Relaxed structures: TiSTe

Hydrostatic pressure was applied to TiSTe. The atoms and the lattice relaxed at each pressure.

TiSTe (P-6m2), spin-polarized, relaxed in LDA (GPAW):
{"group": "P-6m2", "cell": {"a": 3.367, "c": 12.62}, "sites": [["S", "2g", 0, 0, 0.1157], ["Te", "2i", "2/3", "1/3", 0.3483], ["Ti", "1b", 0, 0, 0.5], ["Ti", "1e", "2/3", "1/3", 0]]}

TiSTe (P-6m2), at 1.5 GPa, spin-polarized, relaxed in r2SCAN+D3(BJ) (our DFT code):
{"group": "P-6m2", "cell": {"a": 3.463, "c": 12.71}, "sites": [["S", "2g", 0, 0, 0.1145], ["Te", "2i", "2/3", "1/3", 0.3534], ["Ti", "1b", 0, 0, 0.5], ["Ti", "1e", "2/3", "1/3", 0]]}

TiSTe (P-6m2), at 1.5 GPa, spin-polarized, relaxed in rVV10 (our DFT code):
{"group": "P-6m2", "cell": {"a": 3.489, "c": 12.86}, "sites": [["S", "2g", 0, 0, 0.1148], ["Te", "2i", "2/3", "1/3", 0.351], ["Ti", "1b", 0, 0, 0.5], ["Ti", "1e", "2/3", "1/3", 0]]}

TiSTe (P-6m2), at 1.5 GPa, spin-polarized, relaxed in LDA (GPAW):
{"group": "P-6m2", "cell": {"a": 3.34, "c": 12.456}, "sites": [["S", "2g", 0, 0, 0.1174], ["Te", "2i", "2/3", "1/3", 0.3457], ["Ti", "1b", 0, 0, 0.5], ["Ti", "1e", "2/3", "1/3", 0]]}

TiSTe (P-6m2), at 3 GPa, spin-polarized, relaxed in r2SCAN+D3(BJ) (our DFT code):
{"group": "P-6m2", "cell": {"a": 3.434, "c": 12.543}, "sites": [["S", "2g", 0, 0, 0.1161], ["Te", "2i", "2/3", "1/3", 0.3508], ["Ti", "1b", 0, 0, 0.5], ["Ti", "1e", "2/3", "1/3", 0]]}

TiSTe (P-6m2), at 3 GPa, spin-polarized, relaxed in rVV10 (our DFT code):
{"group": "P-6m2", "cell": {"a": 3.46, "c": 12.698}, "sites": [["S", "2g", 0, 0, 0.1163], ["Te", "2i", "2/3", "1/3", 0.3486], ["Ti", "1b", 0, 0, 0.5], ["Ti", "1e", "2/3", "1/3", 0]]}

TiSTe (P-6m2), at 3 GPa, spin-polarized, relaxed in LDA (GPAW):
{"group": "P-6m2", "cell": {"a": 3.314, "c": 12.341}, "sites": [["S", "2g", 0, 0, 0.1186], ["Te", "2i", "2/3", "1/3", 0.3436], ["Ti", "1b", 0, 0, 0.5], ["Ti", "1e", "2/3", "1/3", 0]]}

TiSTe (P-6m2), at 4.5 GPa, spin-polarized, relaxed in r2SCAN+D3(BJ) (our DFT code):
{"group": "P-6m2", "cell": {"a": 3.407, "c": 12.411}, "sites": [["S", "2g", 0, 0, 0.1173], ["Te", "2i", "2/3", "1/3", 0.3488], ["Ti", "1b", 0, 0, 0.5], ["Ti", "1e", "2/3", "1/3", 0]]}

TiSTe (P-6m2), at 4.5 GPa, spin-polarized, relaxed in rVV10 (our DFT code):
{"group": "P-6m2", "cell": {"a": 3.432, "c": 12.58}, "sites": [["S", "2g", 0, 0, 0.1174], ["Te", "2i", "2/3", "1/3", 0.3466], ["Ti", "1b", 0, 0, 0.5], ["Ti", "1e", "2/3", "1/3", 0]]}

TiSTe (P-6m2), at 4.5 GPa, spin-polarized, relaxed in LDA (GPAW):
{"group": "P-6m2", "cell": {"a": 3.291, "c": 12.253}, "sites": [["S", "2g", 0, 0, 0.1197], ["Te", "2i", "2/3", "1/3", 0.3419], ["Ti", "1b", 0, 0, 0.5], ["Ti", "1e", "2/3", "1/3", 0]]}

TiSTe (P-6m2), at 6 GPa, spin-polarized, relaxed in r2SCAN+D3(BJ) (our DFT code):
{"group": "P-6m2", "cell": {"a": 3.383, "c": 12.311}, "sites": [["S", "2g", 0, 0, 0.1183], ["Te", "2i", "2/3", "1/3", 0.347], ["Ti", "1b", 0, 0, 0.5], ["Ti", "1e", "2/3", "1/3", 0]]}

TiSTe (P-6m2), at 6 GPa, spin-polarized, relaxed in rVV10 (our DFT code):
{"group": "P-6m2", "cell": {"a": 3.405, "c": 12.491}, "sites": [["S", "2g", 0, 0, 0.1183], ["Te", "2i", "2/3", "1/3", 0.3449], ["Ti", "1b", 0, 0, 0.5], ["Ti", "1e", "2/3", "1/3", 0]]}

TiSTe (P-6m2), at 6 GPa, spin-polarized, relaxed in LDA (GPAW):
{"group": "P-6m2", "cell": {"a": 3.269, "c": 12.181}, "sites": [["S", "2g", 0, 0, 0.1205], ["Te", "2i", "2/3", "1/3", 0.3404], ["Ti", "1b", 0, 0, 0.5], ["Ti", "1e", "2/3", "1/3", 0]]}
